Relaxed structures: ZrFe3Ge2

One point defect at a time was put into ZrFe3Ge2: Fe vacancy (14-fold site); Ge vacancy; Fe interstitial. The perfect cell has 36 atoms. Its lattice was held, and the atoms relaxed.

ZrFe3Ge2 (P63/mmc), spin-polarized, relaxed in r2SCAN+rVV10:
{"group": "P6_3/mmc", "cell": {"a": 3.991, "c": 12.547}, "sites": [["Fe", "2a", 0, 0, 0], ["Fe", "4f", "1/3", "2/3", 0.575], ["Ge", "4f", "1/3", "2/3", 0.1212], ["Zr", "2b", 0, 0, 0.25]]}

A neutral Fe vacancy (14-fold site) in ZrFe3Ge2 (P63/mmc), 36-atom cell, spin-polarized, relaxed in r2SCAN:
{"group": "P-31m", "cell": {"a": 6.933, "c": 12.613}, "sites": [["Fe", "1b", 0, 0, 0.5], ["Fe", "2c", "1/3", "2/3", 0], ["Fe", "2d", "1/3", "2/3", 0.5], ["Fe", "6k", 0, 0.3201, 0.0692], ["Fe", "6k", 0, 0.3331, 0.4247], ["Ge", "6k", 0, 0.3335, 0.6206], ["Ge", "6k", 0, 0.3377, 0.8755], ["Zr", "2e", 0, 0, 0.2531], ["Zr", "4h", "1/3", "2/3", 0.2496]]}

A neutral Fe vacancy (14-fold site) in ZrFe3Ge2 (P63/mmc), 36-atom cell, spin-polarized, relaxed in PBEsol:
{"group": "P-31m", "cell": {"a": 6.829, "c": 12.274}, "sites": [["Fe", "1b", 0, 0, 0.5], ["Fe", "2c", "1/3", "2/3", 0], ["Fe", "2d", "1/3", "2/3", 0.5], ["Fe", "6k", 0, 0.3305, 0.0727], ["Fe", "6k", 0, 0.3333, 0.428], ["Ge", "6k", 0, 0.3332, 0.6216], ["Ge", "6k", 0, 0.3338, 0.8805], ["Zr", "2e", 0, 0, 0.2497], ["Zr", "4h", "1/3", "2/3", 0.2499]]}

A neutral Fe vacancy (14-fold site) in ZrFe3Ge2 (P63/mmc), 36-atom cell, spin-polarized, relaxed in r2SCAN+rVV10:
{"group": "P-31m", "cell": {"a": 6.913, "c": 12.547}, "sites": [["Fe", "1b", 0, 0, 0.5], ["Fe", "2c", "1/3", "2/3", 0], ["Fe", "2d", "1/3", "2/3", 0.5], ["Fe", "6k", 0, 0.3196, 0.0694], ["Fe", "6k", 0, 0.3331, 0.4245], ["Ge", "6k", 0, 0.3335, 0.6207], ["Ge", "6k", 0, 0.3381, 0.8754], ["Zr", "2e", 0, 0, 0.2528], ["Zr", "4h", "1/3", "2/3", 0.2496]]}

A neutral Ge vacancy in ZrFe3Ge2 (P63/mmc), 36-atom cell, spin-polarized, relaxed in r2SCAN:
{"group": "P31m", "cell": {"a": 6.933, "c": 12.613}, "sites": [["Fe", "1a", 0, 0, 0.0674], ["Fe", "1a", 0, 0, 0.4537], ["Fe", "2b", "1/3", "2/3", 0.076], ["Fe", "2b", "1/3", "2/3", 0.4217], ["Fe", "3c", 0, 0.2654, 0.5859], ["Fe", "3c", 0, 0.3279, 0.9226], ["Fe", "3c", 0, 0.6463, 0.4972], ["Fe", "3c", 0, 0.6654, 0.9989], ["Ge", "1a", 0, 0, 0.8659], ["Ge", "2b", "1/3", "2/3", 0.6131], ["Ge", "2b", "1/3", "2/3", 0.8811], ["Ge", "3c", 0, 0.3291, 0.3798], ["Ge", "3c", 0, 0.3326, 0.121], ["Zr", "3c", 0, 0.6475, 0.7477], ["Zr", "3c", 0, 0.6722, 0.2496]]}

A neutral Ge vacancy in ZrFe3Ge2 (P63/mmc), 36-atom cell, spin-polarized, relaxed in PBEsol:
{"group": "P31m", "cell": {"a": 6.829, "c": 12.274}, "sites": [["Fe", "1a", 0, 0, 0.0693], ["Fe", "1a", 0, 0, 0.4434], ["Fe", "2b", "1/3", "2/3", 0.0719], ["Fe", "2b", "1/3", "2/3", 0.4236], ["Fe", "3c", 0, 0.2949, 0.5798], ["Fe", "3c", 0, 0.3336, 0.9271], ["Fe", "3c", 0, 0.6579, 0.5011], ["Fe", "3c", 0, 0.666, 0.9982], ["Ge", "1a", 0, 0, 0.8753], ["Ge", "2b", "1/3", "2/3", 0.6161], ["Ge", "2b", "1/3", "2/3", 0.8766], ["Ge", "3c", 0, 0.3283, 0.3816], ["Ge", "3c", 0, 0.3315, 0.1205], ["Zr", "3c", 0, 0.6627, 0.2506], ["Zr", "3c", 0, 0.6732, 0.7459]]}

A neutral Ge vacancy in ZrFe3Ge2 (P63/mmc), 36-atom cell, spin-polarized, relaxed in r2SCAN+rVV10:
{"group": "P31m", "cell": {"a": 6.913, "c": 12.547}, "sites": [["Fe", "1a", 0, 0, 0.0676], ["Fe", "1a", 0, 0, 0.4532], ["Fe", "2b", "1/3", "2/3", 0.0761], ["Fe", "2b", "1/3", "2/3", 0.4213], ["Fe", "3c", 0, 0.2653, 0.5861], ["Fe", "3c", 0, 0.3278, 0.9224], ["Fe", "3c", 0, 0.646, 0.4973], ["Fe", "3c", 0, 0.6654, 0.999], ["Ge", "1a", 0, 0, 0.8656], ["Ge", "2b", "1/3", "2/3", 0.6131], ["Ge", "2b", "1/3", "2/3", 0.8812], ["Ge", "3c", 0, 0.3287, 0.3799], ["Ge", "3c", 0, 0.3326, 0.1209], ["Zr", "3c", 0, 0.6479, 0.7479], ["Zr", "3c", 0, 0.6717, 0.2496]]}

A neutral Fe interstitial in ZrFe3Ge2 (P63/mmc), 36-atom cell, spin-polarized, relaxed in r2SCAN:
{"group": "P-62m", "cell": {"a": 6.933, "c": 12.613}, "sites": [["Fe", "1b", 0, 0, 0.5], ["Fe", "2e", 0, 0, 0.3125], ["Fe", "4h", "1/3", "2/3", 0.3268], ["Fe", "6i", 0, 0.3376, 0.2464], ["Fe", "6i", 0, 0.6678, 0.1739], ["Ge", "2e", 0, 0, 0.1242], ["Ge", "4h", "1/3", "2/3", 0.13], ["Ge", "6i", 0, 0.6808, 0.3689], ["Zr", "3f", 0, 0.3376, 0], ["Zr", "3g", 0, 0.3684, 0.5]]}

A neutral Fe interstitial in ZrFe3Ge2 (P63/mmc), 36-atom cell, spin-polarized, relaxed in PBEsol:
{"group": "P-62m", "cell": {"a": 6.829, "c": 12.274}, "sites": [["Fe", "1b", 0, 0, 0.5], ["Fe", "2e", 0, 0, 0.3087], ["Fe", "4h", "1/3", "2/3", 0.3259], ["Fe", "6i", 0, 0.3385, 0.2461], ["Fe", "6i", 0, 0.6699, 0.1755], ["Ge", "2e", 0, 0, 0.119], ["Ge", "4h", "1/3", "2/3", 0.1308], ["Ge", "6i", 0, 0.6798, 0.369], ["Zr", "3f", 0, 0.3433, 0], ["Zr", "3g", 0, 0.3669, 0.5]]}

A neutral Fe interstitial in ZrFe3Ge2 (P63/mmc), 36-atom cell, spin-polarized, relaxed in r2SCAN+rVV10:
{"group": "P-62m", "cell": {"a": 6.913, "c": 12.547}, "sites": [["Fe", "1b", 0, 0, 0.5], ["Fe", "2e", 0, 0, 0.3122], ["Fe", "4h", "1/3", "2/3", 0.327], ["Fe", "6i", 0, 0.3378, 0.2465], ["Fe", "6i", 0, 0.668, 0.1738], ["Ge", "2e", 0, 0, 0.1236], ["Ge", "4h", "1/3", "2/3", 0.13], ["Ge", "6i", 0, 0.6809, 0.3689], ["Zr", "3f", 0, 0.3382, 0], ["Zr", "3g", 0, 0.3683, 0.5]]}
